Relaxed structures: Mn2SSe

In Mn2SSe, every Mn atom was replaced by Cr, Fe, Ni or Cd. Each began in the structure of Mn2SSe, and the atoms and the lattice relaxed within its symmetry.

Mn2SSe (P3m1), spin-polarized, not the ground state, relaxed in PW91 (GPAW):
{"group": "P3m1", "cell": {"a": 4.088, "c": 6.648}, "sites": [["Mn", "1a", 0, 0, 0.9867], ["Mn", "1b", "1/3", "2/3", 0.5151], ["S", "1a", 0, 0, 0.6212], ["Se", "1b", "1/3", "2/3", 0.1269]]}

Mn2SSe (P3m1), spin-polarized, not the ground state, relaxed in rSCAN (GPAW):
{"group": "P3m1", "cell": {"a": 4.097, "c": 6.643}, "sites": [["Mn", "1a", 0, 0, 0.9882], ["Mn", "1b", "1/3", "2/3", 0.514], ["S", "1a", 0, 0, 0.6211], ["Se", "1b", "1/3", "2/3", 0.1266]]}

Cr2SSe (P3m1), spin-polarized, unstable to distortion according to a learned potential, relaxed in PW91 (GPAW):
{"group": "P3m1", "cell": {"a": 3.981, "c": 6.586}, "sites": [["Cr", "1a", 0, 0, 0.9804], ["Cr", "1b", "1/3", "2/3", 0.5173], ["S", "1a", 0, 0, 0.6196], ["Se", "1b", "1/3", "2/3", 0.1327]]}

Ni2SSe (P3m1), unstable to distortion according to a learned potential, relaxed in PBEsol (VASP):
{"group": "P3m1", "cell": {"a": 3.627, "c": 5.831}, "sites": [["Ni", "1a", 0, 0, 0.9723], ["Ni", "1b", "1/3", "2/3", 0.5329], ["S", "1a", 0, 0, 0.6072], ["Se", "1b", "1/3", "2/3", 0.1375]]}

Ni2SSe (P3m1), unstable to distortion according to a learned potential, relaxed in PW91 (GPAW):
{"group": "P3m1", "cell": {"a": 3.668, "c": 6.008}, "sites": [["Ni", "1a", 0, 0, 0.9737], ["Ni", "1b", "1/3", "2/3", 0.5265], ["S", "1a", 0, 0, 0.613], ["Se", "1b", "1/3", "2/3", 0.1367]]}

Ni2SSe (P3m1), unstable to distortion according to a learned potential, relaxed in revTPSS (VASP):
{"group": "P3m1", "cell": {"a": 3.657, "c": 5.833}, "sites": [["Ni", "1a", 0, 0, 0.9718], ["Ni", "1b", "1/3", "2/3", 0.5358], ["S", "1a", 0, 0, 0.6046], ["Se", "1b", "1/3", "2/3", 0.1379]]}

Ni2SSe (P3m1), unstable to distortion according to a learned potential, relaxed in rSCAN (GPAW):
{"group": "P3m1", "cell": {"a": 3.64, "c": 5.918}, "sites": [["Ni", "1a", 0, 0, 0.9737], ["Ni", "1b", "1/3", "2/3", 0.5279], ["S", "1a", 0, 0, 0.6115], ["Se", "1b", "1/3", "2/3", 0.1369]]}

Cd2SSe (P3m1), relaxed in PW91 (GPAW):
{"group": "P3m1", "cell": {"a": 4.275, "c": 6.983}, "sites": [["Cd", "1a", 0, 0, 0.9896], ["Cd", "1b", "1/3", "2/3", 0.5108], ["S", "1a", 0, 0, 0.6225], ["Se", "1b", "1/3", "2/3", 0.127]]}

Cr2SSe (P3m1), held on the lattice of Mn2SSe, spin-polarized, relaxed in PBEsol (VASP):
{"group": "P3m1", "cell": {"a": 4.025, "c": 6.532}, "sites": [["Cr", "1a", 0, 0, 0.9811], ["Cr", "1b", "1/3", "2/3", 0.5209], ["S", "1a", 0, 0, 0.6171], ["Se", "1b", "1/3", "2/3", 0.131]]}

Cr2SSe (P3m1), held on the lattice of Mn2SSe, spin-polarized, relaxed in PW91 (GPAW):
{"group": "P3m1", "cell": {"a": 4.088, "c": 6.648}, "sites": [["Cr", "1a", 0, 0, 0.982], ["Cr", "1b", "1/3", "2/3", 0.5192], ["S", "1a", 0, 0, 0.6193], ["Se", "1b", "1/3", "2/3", 0.1295]]}
